CaIrO4 (C2/c)

This crystal was modelled from BaIrO4 (C2/c) by replacing Ba by Ca.

We optimised the atoms and lattice with plane-wave r2SCAN in VASP, keeping the symmetry. For comparison we relaxed it with PBEsol (VASP) and the machine-learned potential MACE-MPA-0.

Computing times, on virtual CPUs of a shared Intel Xeon server
Method | k-points | One run
r2SCAN (VASP) | 6×6×6 | 3.1 min on 12 CPUs
PBEsol (VASP) | 6×6×6 | 2.2 min on 8 CPUs
HSE06 (VASP) | 4×4×3 | 42 min on 16 CPUs
MACE-MPA-0 | n/a | under 1 s on 1 CPU
One run is the wall time to compute the 12-atom cell from scratch, at fixed geometry with those k-points, plus any analysis of its bands, orbitals and charges, which differs between methods.

The cell's proportions changed by 30% as it relaxed. A machine-learned potential finds that this structure, once disturbed, distorts and gains at least 13 meV per atom. r2SCAN often misses the gap of magnetic compounds like this one. The density of states is a broadened average over interpolated bands, and can be 20% or more from the value at the Fermi level itself. Bulk CaIrO4 was computed with parallel spins. At its relaxed geometry under PBEsol, one antiparallel start ends about 35 meV per magnetic atom higher, and no other order was tried.

Property | Method and value
Formation energy (eV/atom) | r2SCAN gives −1.559, PBEsol gives −1.497, MACE-MPA-0 gives −1.605
Spin moment per atom (μB) | r2SCAN gives 0.17, PBEsol gives 0.17
Volume per atom (Å³) | r2SCAN gives 14.06, PBEsol gives 13.85, MACE-MPA-0 gives 14.32
Density of states within 0.4 eV of E_F (states/eV per atom) | r2SCAN gives 0.44, PBEsol gives 0.58

It has no band gap in r2SCAN, and the states at the Fermi level are mainly Ir d and O p.

At 0 K, MACE-MPA-0 finds a vibration that is very soft or unstable.

The crystal is monoclinic (C2/c). Its primitive cell in extended XYZ format, in Å:
12
Lattice="3.6256 -4.1984 -0.0789 3.6256 4.1984 -0.0789 -2.544 0 5.5958" pbc="T T T"
O 1.17 -1.265 5.482
O 3.537 1.265 -0.044
O 2.265 -1.265 2.754
O 2.442 1.265 2.684
O 1.315 -0.085 0.548
O 3.392 0.085 4.89
O 4.664 -0.085 2.092
O 0.043 0.085 3.346
Ca 1.718 -3.169 4.118
Ca 2.99 3.169 1.32
Ir 1.718 0.056 4.118
Ir 2.99 -0.056 1.32